Relaxed structures: MoSi2

In MoSi2, every Si atom was replaced by C, Sn or Pb. Each began in the structure of MoSi2, and the atoms and the lattice relaxed within its symmetry.

MoC2 (I4/mmm), unstable to distortion according to a learned potential, relaxed in PBEsol:
{"group": "I4/mmm", "cell": {"a": 3.046, "c": 5.839}, "sites": [["C", "4e", 0, 0, 0.3804], ["Mo", "2a", 0, 0, 0]]}

MoPb2 (I4/mmm), relaxed in PBEsol:
{"group": "I4/mmm", "cell": {"a": 3.639, "c": 9.75}, "sites": [["Mo", "2a", 0, 0, 0], ["Pb", "4e", 0, 0, 0.3458]]}
